Relaxed structures: Ba3BPO7

A uniaxial stress strained Ba3BPO7 along [0001]. Positive strain is tensile. Indices refer to the conventional cell of the ordered crystal (P63mc). The atoms and the rest of the lattice relaxed, so that the only stress is the imposed one.

Ba3BPO7 (P63mc), unstable to distortion according to a learned potential, relaxed in r2SCAN (VASP):
{"group": "P6_3mc", "cell": {"a": 5.521, "c": 14.7}, "sites": [["B", "2b", "1/3", "2/3", 0.7409], ["Ba", "2a", 0, 0, 0.2196], ["Ba", "2b", "1/3", "2/3", 0.0984], ["Ba", "2b", "1/3", "2/3", 0.3824], ["O", "2a", 0, 0, 0.3919], ["O", "6c", 0.0423, 0.5211, 0.7417], ["O", "6c", 0.151, 0.3019, 0.5329], ["P", "2a", 0, 0, 0.4964]]}

Ba3BPO7 (P63mc), unstable to distortion according to a learned potential, relaxed in PBE (ABINIT):
{"group": "P6_3mc", "cell": {"a": 5.563, "c": 14.829}, "sites": [["B", "2b", "1/3", "2/3", 0.7412], ["Ba", "2a", 0, 0, 0.2209], ["Ba", "2b", "1/3", "2/3", 0.0992], ["Ba", "2b", "1/3", "2/3", 0.3823], ["O", "2a", 0, 0, 0.3913], ["O", "6c", 0.0435, 0.5217, 0.7419], ["O", "6c", 0.1513, 0.3026, 0.5323], ["P", "2a", 0, 0, 0.496]]}

Ba3BPO7 (P63mc), -1.5% uniaxial strain along [0001], relaxed in r2SCAN (VASP):
{"group": "P6_3mc", "cell": {"a": 5.54, "c": 14.48}, "sites": [["B", "2b", "1/3", "2/3", 0.7408], ["Ba", "2a", 0, 0, 0.2184], ["Ba", "2b", "1/3", "2/3", 0.0982], ["Ba", "2b", "1/3", "2/3", 0.3824], ["O", "2a", 0, 0, 0.3909], ["O", "6c", 0.0432, 0.5216, 0.7416], ["O", "6c", 0.1504, 0.3009, 0.5337], ["P", "2a", 0, 0, 0.4966]]}

Ba3BPO7 (P63mc), -1.5% uniaxial strain along [0001], relaxed in PBE (ABINIT):
{"group": "P6_3mc", "cell": {"a": 5.581, "c": 14.607}, "sites": [["B", "2b", "1/3", "2/3", 0.7411], ["Ba", "2a", 0, 0, 0.2195], ["Ba", "2b", "1/3", "2/3", 0.099], ["Ba", "2b", "1/3", "2/3", 0.3823], ["O", "2a", 0, 0, 0.3903], ["O", "6c", 0.0444, 0.5222, 0.7419], ["O", "6c", 0.1508, 0.3015, 0.5331], ["P", "2a", 0, 0, 0.4962]]}

Ba3BPO7 (P63mc), -0.75% uniaxial strain along [0001], relaxed in r2SCAN (VASP):
{"group": "P6_3mc", "cell": {"a": 5.53, "c": 14.59}, "sites": [["B", "2b", "1/3", "2/3", 0.7408], ["Ba", "2a", 0, 0, 0.219], ["Ba", "2b", "1/3", "2/3", 0.0983], ["Ba", "2b", "1/3", "2/3", 0.3824], ["O", "2a", 0, 0, 0.3914], ["O", "6c", 0.0428, 0.5214, 0.7416], ["O", "6c", 0.1507, 0.3014, 0.5333], ["P", "2a", 0, 0, 0.4965]]}

Ba3BPO7 (P63mc), -0.75% uniaxial strain along [0001], relaxed in PBE (ABINIT):
{"group": "P6_3mc", "cell": {"a": 5.572, "c": 14.718}, "sites": [["B", "2b", "1/3", "2/3", 0.7411], ["Ba", "2a", 0, 0, 0.2202], ["Ba", "2b", "1/3", "2/3", 0.0991], ["Ba", "2b", "1/3", "2/3", 0.3823], ["O", "2a", 0, 0, 0.3908], ["O", "6c", 0.0439, 0.522, 0.7418], ["O", "6c", 0.151, 0.3021, 0.5327], ["P", "2a", 0, 0, 0.4961]]}

Ba3BPO7 (P63mc), +0.75% uniaxial strain along [0001], relaxed in r2SCAN (VASP):
{"group": "P6_3mc", "cell": {"a": 5.512, "c": 14.81}, "sites": [["B", "2b", "1/3", "2/3", 0.741], ["Ba", "2a", 0, 0, 0.2202], ["Ba", "2b", "1/3", "2/3", 0.0985], ["Ba", "2b", "1/3", "2/3", 0.3824], ["O", "2a", 0, 0, 0.3924], ["O", "6c", 0.0418, 0.5209, 0.7417], ["O", "6c", 0.1512, 0.3024, 0.5325], ["P", "2a", 0, 0, 0.4963]]}

Ba3BPO7 (P63mc), +0.75% uniaxial strain along [0001], relaxed in PBE (ABINIT):
{"group": "P6_3mc", "cell": {"a": 5.554, "c": 14.941}, "sites": [["B", "2b", "1/3", "2/3", 0.7412], ["Ba", "2a", 0, 0, 0.2217], ["Ba", "2b", "1/3", "2/3", 0.0992], ["Ba", "2b", "1/3", "2/3", 0.3824], ["O", "2a", 0, 0, 0.3918], ["O", "6c", 0.043, 0.5215, 0.7418], ["O", "6c", 0.1516, 0.3032, 0.5319], ["P", "2a", 0, 0, 0.4959]]}

Ba3BPO7 (P63mc), +1.5% uniaxial strain along [0001], relaxed in r2SCAN (VASP):
{"group": "P6_3mc", "cell": {"a": 5.503, "c": 14.921}, "sites": [["B", "2b", "1/3", "2/3", 0.741], ["Ba", "2a", 0, 0, 0.2208], ["Ba", "2b", "1/3", "2/3", 0.0985], ["Ba", "2b", "1/3", "2/3", 0.3824], ["O", "2a", 0, 0, 0.3929], ["O", "6c", 0.0414, 0.5207, 0.7417], ["O", "6c", 0.1515, 0.303, 0.5321], ["P", "2a", 0, 0, 0.4962]]}

Ba3BPO7 (P63mc), +1.5% uniaxial strain along [0001], relaxed in PBE (ABINIT):
{"group": "P6_3mc", "cell": {"a": 5.545, "c": 15.052}, "sites": [["B", "2b", "1/3", "2/3", 0.7412], ["Ba", "2a", 0, 0, 0.2226], ["Ba", "2b", "1/3", "2/3", 0.0992], ["Ba", "2b", "1/3", "2/3", 0.3825], ["O", "2a", 0, 0, 0.3923], ["O", "6c", 0.0426, 0.5213, 0.7418], ["O", "6c", 0.1518, 0.3037, 0.5314], ["P", "2a", 0, 0, 0.4958]]}

Ba3BPO7 (P63mc), +1.5% uniaxial strain along [0001], other dimensions held, relaxed in r2SCAN (VASP):
{"group": "P6_3mc", "cell": {"a": 5.521, "c": 14.921}, "sites": [["B", "2b", "1/3", "2/3", 0.741], ["Ba", "2a", 0, 0, 0.221], ["Ba", "2b", "1/3", "2/3", 0.0988], ["Ba", "2b", "1/3", "2/3", 0.3825], ["O", "2a", 0, 0, 0.3929], ["O", "6c", 0.0421, 0.5211, 0.7416], ["O", "6c", 0.1511, 0.3021, 0.532], ["P", "2a", 0, 0, 0.4962]]}

Ba3BPO7 (P63mc), +1.5% uniaxial strain along [0001], other dimensions held, relaxed in PBE (ABINIT):
{"group": "P6_3mc", "cell": {"a": 5.563, "c": 15.052}, "sites": [["B", "2b", "1/3", "2/3", 0.7412], ["Ba", "2a", 0, 0, 0.2227], ["Ba", "2b", "1/3", "2/3", 0.0995], ["Ba", "2b", "1/3", "2/3", 0.3826], ["O", "2a", 0, 0, 0.3922], ["O", "6c", 0.0433, 0.5217, 0.7418], ["O", "6c", 0.1514, 0.3029, 0.5313], ["P", "2a", 0, 0, 0.4957]]}
